Relaxed structures: Sn2Ge2SSe3

Biaxial strain was applied to Sn2Ge2SSe3 in the (001) plane. Positive strain is tensile. Indices refer to the conventional cell of the ordered crystal (Pm). The atoms and the rest of the lattice relaxed, so that the only stress is the imposed one.

Sn2Ge2SSe3 (Pm), relaxed in r2SCAN+rVV10 (VASP):
{"group": "Pm", "cell": {"a": 4.571, "b": 3.914, "c": 11.158, "beta": 90.0}, "sites": [["Ge", "1a", 0.6245, 0, 0.6145], ["Ge", "1b", 0.3505, 0.5, 0.3851], ["S", "1a", 0.0188, 0, 0.3576], ["Se", "1a", 0.5177, 0, 0.8407], ["Se", "1b", 0.4892, 0.5, 0.1601], ["Se", "1b", 0.9899, 0.5, 0.6353], ["Sn", "1a", 0.9008, 0, 0.1293], ["Sn", "1b", 0.1084, 0.5, 0.8775]]}

Sn2Ge2SSe3 (Pm), relaxed in rev-vdW-DF2 (VASP):
{"group": "Pm", "cell": {"a": 4.458, "b": 3.984, "c": 11.241, "beta": 90.21}, "sites": [["Ge", "1a", 0.6217, 0, 0.3857], ["Ge", "1b", 0.3521, 0.5, 0.6151], ["S", "1a", 0.0063, 0, 0.6398], ["Se", "1a", 0.5281, 0, 0.1575], ["Se", "1b", 0.0028, 0.5, 0.3667], ["Se", "1b", 0.479, 0.5, 0.8431], ["Sn", "1a", 0.9101, 0, 0.87], ["Sn", "1b", 0.0999, 0.5, 0.1221]]}

Sn2Ge2SSe3 (Pm), -1% biaxial strain in the (001) plane, relaxed in r2SCAN+rVV10 (VASP):
{"group": "Pm", "cell": {"a": 4.526, "b": 3.874, "c": 11.217, "beta": 90.0}, "sites": [["Ge", "1a", 0.6208, 0, 0.6149], ["Ge", "1b", 0.3541, 0.5, 0.3849], ["S", "1a", 0.0167, 0, 0.3574], ["Se", "1a", 0.5189, 0, 0.8405], ["Se", "1b", 0.4881, 0.5, 0.1605], ["Se", "1b", 0.9923, 0.5, 0.6353], ["Sn", "1a", 0.9063, 0, 0.1293], ["Sn", "1b", 0.1027, 0.5, 0.8772]]}

Sn2Ge2SSe3 (Pm), -1% biaxial strain in the (001) plane, relaxed in rev-vdW-DF2 (VASP):
{"group": "Pm", "cell": {"a": 4.413, "b": 3.944, "c": 11.295, "beta": 90.26}, "sites": [["Ge", "1a", 0.62, 0, 0.386], ["Ge", "1b", 0.3537, 0.5, 0.6148], ["S", "1a", 0.0022, 0, 0.6399], ["Se", "1a", 0.5301, 0, 0.1584], ["Se", "1b", 0.0068, 0.5, 0.3665], ["Se", "1b", 0.4771, 0.5, 0.8424], ["Sn", "1a", 0.915, 0, 0.8701], ["Sn", "1b", 0.095, 0.5, 0.1219]]}

Sn2Ge2SSe3 (Pm), -2% biaxial strain in the (001) plane, relaxed in r2SCAN+rVV10 (VASP):
{"group": "Pm", "cell": {"a": 4.48, "b": 3.835, "c": 11.276, "beta": 90.04}, "sites": [["Ge", "1a", 0.619, 0, 0.385], ["Ge", "1b", 0.3556, 0.5, 0.6149], ["S", "1a", 0.0133, 0, 0.6428], ["Se", "1a", 0.521, 0, 0.1601], ["Se", "1b", 0.4864, 0.5, 0.8388], ["Se", "1b", 0.9959, 0.5, 0.3646], ["Sn", "1a", 0.9111, 0, 0.8708], ["Sn", "1b", 0.0979, 0.5, 0.1229]]}

Sn2Ge2SSe3 (Pm), -2% biaxial strain in the (001) plane, relaxed in rev-vdW-DF2 (VASP):
{"group": "Pm", "cell": {"a": 4.368, "b": 3.904, "c": 11.346, "beta": 90.31}, "sites": [["Ge", "1a", 0.6189, 0, 0.3866], ["Ge", "1b", 0.3546, 0.5, 0.6142], ["S", "1a", 0.998, 0, 0.64], ["Se", "1a", 0.5319, 0, 0.1595], ["Se", "1b", 0.0111, 0.5, 0.3663], ["Se", "1b", 0.4753, 0.5, 0.8415], ["Sn", "1a", 0.9201, 0, 0.8704], ["Sn", "1b", 0.09, 0.5, 0.1215]]}

Sn2Ge2SSe3 (Pm), -3% biaxial strain in the (001) plane, relaxed in r2SCAN+rVV10 (VASP):
{"group": "Pm", "cell": {"a": 4.435, "b": 3.796, "c": 11.328, "beta": 90.08}, "sites": [["Ge", "1a", 0.6174, 0, 0.3857], ["Ge", "1b", 0.3566, 0.5, 0.6141], ["S", "1a", 0.0096, 0, 0.643], ["Se", "1a", 0.5228, 0, 0.1611], ["Se", "1b", 0.4848, 0.5, 0.8375], ["Se", "1b", 0.9997, 0.5, 0.3647], ["Sn", "1a", 0.9158, 0, 0.8711], ["Sn", "1b", 0.0931, 0.5, 0.1227]]}

Sn2Ge2SSe3 (Pm), -3% biaxial strain in the (001) plane, relaxed in rev-vdW-DF2 (VASP):
{"group": "Pm", "cell": {"a": 4.324, "b": 3.864, "c": 11.41, "beta": 90.44}, "sites": [["Ge", "1a", 0.6166, 0, 0.3884], ["Ge", "1b", 0.3575, 0.5, 0.6129], ["S", "1a", 0.9957, 0, 0.6401], ["Se", "1a", 0.5296, 0, 0.1616], ["Se", "1b", 0.0138, 0.5, 0.3657], ["Se", "1b", 0.4771, 0.5, 0.84], ["Sn", "1a", 0.93, 0, 0.8705], ["Sn", "1b", 0.0798, 0.5, 0.1208]]}

Sn2Ge2SSe3 (Pm), -3% biaxial strain in the (001) plane, other dimensions held, relaxed in r2SCAN+rVV10 (VASP):
{"group": "Pm", "cell": {"a": 4.435, "b": 3.796, "c": 11.156, "beta": 90.01}, "sites": [["Ge", "1a", 0.6179, 0, 0.6118], ["Ge", "1b", 0.3564, 0.5, 0.3881], ["S", "1a", 0.0103, 0, 0.3585], ["Se", "1a", 0.5227, 0, 0.8396], ["Se", "1b", 0.4849, 0.5, 0.1611], ["Se", "1b", 0.9986, 0.5, 0.6342], ["Sn", "1a", 0.9151, 0, 0.1276], ["Sn", "1b", 0.0942, 0.5, 0.879]]}

Sn2Ge2SSe3 (Pm), -3% biaxial strain in the (001) plane, other dimensions held, relaxed in rev-vdW-DF2 (VASP):
{"group": "Pm", "cell": {"a": 4.324, "b": 3.864, "c": 11.243, "beta": 90.2}, "sites": [["Ge", "1a", 0.6155, 0, 0.3903], ["Ge", "1b", 0.3586, 0.5, 0.6111], ["S", "1a", 0.9975, 0, 0.6389], ["Se", "1a", 0.5303, 0, 0.1605], ["Se", "1b", 0.0116, 0.5, 0.3668], ["Se", "1b", 0.4765, 0.5, 0.8413], ["Sn", "1a", 0.9272, 0, 0.8718], ["Sn", "1b", 0.0828, 0.5, 0.1193]]}
